Relaxed structures: ZrTiO4

One point defect at a time was put into ZrTiO4: Ti vacancy; Zr-on-Ti antisite; Ti-on-Zr antisite. The perfect cell has 24 atoms. Its lattice was held, and the atoms relaxed.

A neutral Ti vacancy in ZrTiO4 (Pnc2), 24-atom cell, spin-polarized, relaxed in PBEsol (Quantum ESPRESSO):
23
Lattice="-5.0053 -4.8113 0 5.0053 -4.8113 0 0 -4.8113 5.5938" pbc="T T T"
O -3.233 -6.079 0.437
O -1.772 -3.544 0.437
O -1.256 -8.265 0.614
O 1.256 -6.169 0.614
Zr 0.15 -9.81 1.211
Zr -0.15 -4.624 1.211
Ti -2.335 -7.274 1.641
Ti 2.335 -7.16 1.641
O 1.005 -8.296 2.317
O 3.875 -6.228 2.294
O -1.005 -6.138 2.317
O 1.131 -3.395 2.294
O 1.282 -10.87 2.945
O 3.723 -8.375 2.945
O -1.579 -8.42 3.325
O 1.579 -6.014 3.325
Zr 0 -7.217 3.982
Zr 0 -12.028 4.076
Ti -2.503 -9.623 4.416
O -0.931 -10.495 5.005
O -4.075 -8.75 5.005
O 0.891 -8.465 5.268
O -0.891 -5.969 5.268

A neutral Zr-on-Ti antisite in ZrTiO4 (Pnc2), 24-atom cell, relaxed in PBEsol (Quantum ESPRESSO):
24
Lattice="-5.0053 -4.8113 0 5.0053 -4.8113 0 0 -4.8113 5.5938" pbc="T T T"
O -1.587 -8.428 0.604
O -3.281 -6.008 0.579
O 1.587 -6.006 0.604
O -1.724 -3.614 0.579
Zr 0.096 -9.658 1.109
Zr -0.096 -4.776 1.109
Ti -2.512 -7.254 1.734
Ti 2.512 -7.18 1.734
O 0.976 -8.235 2.24
O -0.976 -6.199 2.24
O 4.054 -6.179 2.19
O 0.951 -3.444 2.19
O 1.575 -10.879 3.27
O 3.43 -8.366 3.27
O -1.67 -8.396 3.39
O 1.67 -6.038 3.39
Zr 0 -12.028 3.881
Zr 0 -7.217 3.853
Ti -2.503 -9.623 4.514
Zr 2.503 -9.623 4.542
O -0.927 -10.603 4.982
O -4.078 -8.643 4.982
O 0.861 -8.553 5.071
O -0.861 -5.881 5.071

A neutral Ti-on-Zr antisite in ZrTiO4 (Pnc2), 24-atom cell, relaxed in PBEsol (Quantum ESPRESSO):
24
Lattice="-5.0053 -4.8113 0 5.0053 -4.8113 0 0 -4.8113 5.5938" pbc="T T T"
O -1.669 -8.491 0.609
O 1.669 -5.943 0.609
O -3.26 -5.973 0.659
O -1.746 -3.65 0.659
Zr 0.033 -9.67 1.042
Zr -0.033 -4.764 1.042
Ti -2.44 -7.225 1.765
Ti 2.44 -7.21 1.765
O 0.864 -8.203 2.191
O -0.864 -6.231 2.191
O 4.051 -6.217 2.183
O 0.954 -3.405 2.183
O 1.673 -10.832 3.421
O 3.333 -8.414 3.421
O -1.623 -8.335 3.467
O 1.623 -6.099 3.467
Zr 0 -12.028 3.844
Ti 0 -7.217 3.804
Ti -2.503 -9.623 4.526
Ti 2.503 -9.623 4.555
O 0.866 -8.517 4.895
O -0.866 -5.917 4.895
O -0.915 -10.604 4.966
O -4.091 -8.641 4.966
